Relaxed structures: Ti5C4N

Biaxial strain was applied to Ti5C4N in the (010) plane. Positive strain is tensile. The atoms and the rest of the lattice relaxed, so that the only stress is the imposed one.

Ti5C4N (Immm), relaxed in PBEsol (VASP):
{"group": "Immm", "cell": {"a": 3.026, "b": 4.271, "c": 15.13}, "sites": [["C", "4j", 0, 0.5, 0.1988], ["C", "4j", 0, 0.5, 0.4007], ["N", "2d", 0, 0.5, 0], ["Ti", "2a", 0, 0, 0], ["Ti", "4i", 0, 0, 0.2001], ["Ti", "4i", 0, 0, 0.3995]]}

Ti5C4N (Immm), +0.75% biaxial strain in the (010) plane, relaxed in r2SCAN (VASP):
{"group": "Immm", "cell": {"a": 3.075, "b": 4.292, "c": 15.377}, "sites": [["C", "4j", 0, 0.5, 0.1986], ["C", "4j", 0, 0.5, 0.4008], ["N", "2d", 0, 0.5, 0], ["Ti", "2a", 0, 0, 0], ["Ti", "4i", 0, 0, 0.1999], ["Ti", "4i", 0, 0, 0.3988]]}

Ti5C4N (Immm), +0.75% biaxial strain in the (010) plane, relaxed in PBEsol (VASP):
{"group": "Immm", "cell": {"a": 3.049, "b": 4.258, "c": 15.244}, "sites": [["C", "4j", 0, 0.5, 0.1988], ["C", "4j", 0, 0.5, 0.4007], ["N", "2d", 0, 0.5, 0], ["Ti", "2a", 0, 0, 0], ["Ti", "4i", 0, 0, 0.2], ["Ti", "4i", 0, 0, 0.3993]]}

Ti5C4N (Immm), +1.5% biaxial strain in the (010) plane, relaxed in r2SCAN (VASP):
{"group": "Immm", "cell": {"a": 3.097, "b": 4.279, "c": 15.492}, "sites": [["C", "4j", 0, 0.5, 0.1985], ["C", "4j", 0, 0.5, 0.4009], ["N", "2d", 0, 0.5, 0], ["Ti", "2a", 0, 0, 0], ["Ti", "4i", 0, 0, 0.1999], ["Ti", "4i", 0, 0, 0.3987]]}

Ti5C4N (Immm), +1.5% biaxial strain in the (010) plane, relaxed in PBEsol (VASP):
{"group": "Immm", "cell": {"a": 3.071, "b": 4.245, "c": 15.358}, "sites": [["C", "4j", 0, 0.5, 0.1987], ["C", "4j", 0, 0.5, 0.4007], ["N", "2d", 0, 0.5, 0], ["Ti", "2a", 0, 0, 0], ["Ti", "4i", 0, 0, 0.2], ["Ti", "4i", 0, 0, 0.3992]]}

Ti5C4N (Immm), +2.25% biaxial strain in the (010) plane, relaxed in r2SCAN (VASP):
{"group": "Immm", "cell": {"a": 3.12, "b": 4.265, "c": 15.606}, "sites": [["C", "4j", 0, 0.5, 0.1984], ["C", "4j", 0, 0.5, 0.4009], ["N", "2d", 0, 0.5, 0], ["Ti", "2a", 0, 0, 0], ["Ti", "4i", 0, 0, 0.1999], ["Ti", "4i", 0, 0, 0.3985]]}

Ti5C4N (Immm), +2.25% biaxial strain in the (010) plane, relaxed in PBEsol (VASP):
{"group": "Immm", "cell": {"a": 3.094, "b": 4.233, "c": 15.471}, "sites": [["C", "4j", 0, 0.5, 0.1986], ["C", "4j", 0, 0.5, 0.4007], ["N", "2d", 0, 0.5, 0], ["Ti", "2a", 0, 0, 0], ["Ti", "4i", 0, 0, 0.2], ["Ti", "4i", 0, 0, 0.3991]]}

Ti5C4N (Immm), +2.25% biaxial strain in the (010) plane, other dimensions held, relaxed in r2SCAN (VASP):
{"group": "Immm", "cell": {"a": 3.12, "b": 4.307, "c": 15.606}, "sites": [["C", "4j", 0, 0.5, 0.1984], ["C", "4j", 0, 0.5, 0.4009], ["N", "2d", 0, 0.5, 0], ["Ti", "2a", 0, 0, 0], ["Ti", "4i", 0, 0, 0.1998], ["Ti", "4i", 0, 0, 0.3985]]}

Ti5C4N (Immm), +2.25% biaxial strain in the (010) plane, other dimensions held, relaxed in PBEsol (VASP):
{"group": "Immm", "cell": {"a": 3.094, "b": 4.27, "c": 15.471}, "sites": [["C", "4j", 0, 0.5, 0.1987], ["C", "4j", 0, 0.5, 0.4007], ["N", "2d", 0, 0.5, 0], ["Ti", "2a", 0, 0, 0], ["Ti", "4i", 0, 0, 0.2], ["Ti", "4i", 0, 0, 0.3991]]}
